Relaxed structures: Ce2Al2GeSi

A uniaxial stress strained Ce2Al2GeSi along [001]. Positive strain is tensile. Indices refer to the conventional cell of the ordered crystal (Imm2). On the tetragonal axes of the simpler crystal in which Si and Ge aren't told apart, [001] is of the type <001>. The atoms and the rest of the lattice relaxed, so that the only stress is the imposed one.

Ce2Al2GeSi (Imm2), -2% uniaxial strain along [001], spin-polarized, relaxed in PBE (GPAW):
{"group": "Imm2", "cell": {"a": 4.249, "b": 4.271, "c": 14.433}, "sites": [["Al", "2a", 0, 0, 0.9603], ["Al", "2b", 0, 0.5, 0.7069], ["Ce", "2a", 0, 0, 0.3772], ["Ce", "2b", 0, 0.5, 0.1236], ["Ge", "2a", 0, 0, 0.7913], ["Si", "2b", 0, 0.5, 0.5407]]}

Ce2Al2GeSi (Imm2), -1% uniaxial strain along [001], spin-polarized, relaxed in PBE (GPAW):
{"group": "Imm2", "cell": {"a": 4.235, "b": 4.256, "c": 14.58}, "sites": [["Al", "2a", 0, 0, 0.9601], ["Al", "2b", 0, 0.5, 0.7067], ["Ce", "2a", 0, 0, 0.3769], ["Ce", "2b", 0, 0.5, 0.1232], ["Ge", "2a", 0, 0, 0.7919], ["Si", "2b", 0, 0.5, 0.5412]]}

Ce2Al2GeSi (Imm2), +1% uniaxial strain along [001], spin-polarized, relaxed in PBE (GPAW):
{"group": "Imm2", "cell": {"a": 4.209, "b": 4.227, "c": 14.875}, "sites": [["Al", "2a", 0, 0, 0.7062], ["Al", "2b", 0, 0.5, 0.9598], ["Ce", "2a", 0, 0, 0.1225], ["Ce", "2b", 0, 0.5, 0.3764], ["Ge", "2b", 0, 0.5, 0.7929], ["Si", "2a", 0, 0, 0.5423]]}

Ce2Al2GeSi (Imm2), +2% uniaxial strain along [001], spin-polarized, relaxed in PBE (GPAW):
{"group": "Imm2", "cell": {"a": 4.196, "b": 4.214, "c": 15.022}, "sites": [["Al", "2a", 0, 0, 0.9597], ["Al", "2b", 0, 0.5, 0.706], ["Ce", "2a", 0, 0, 0.3761], ["Ce", "2b", 0, 0.5, 0.1221], ["Ge", "2a", 0, 0, 0.7934], ["Si", "2b", 0, 0.5, 0.5428]]}

Ce2Al2GeSi (Imm2), +2% uniaxial strain along [001], other dimensions held, spin-polarized, relaxed in PBE (GPAW):
{"group": "Imm2", "cell": {"a": 4.222, "b": 4.241, "c": 15.022}, "sites": [["Al", "2a", 0, 0, 0.9597], ["Al", "2b", 0, 0.5, 0.7061], ["Ce", "2a", 0, 0, 0.3762], ["Ce", "2b", 0, 0.5, 0.1222], ["Ge", "2a", 0, 0, 0.7932], ["Si", "2b", 0, 0.5, 0.5426]]}
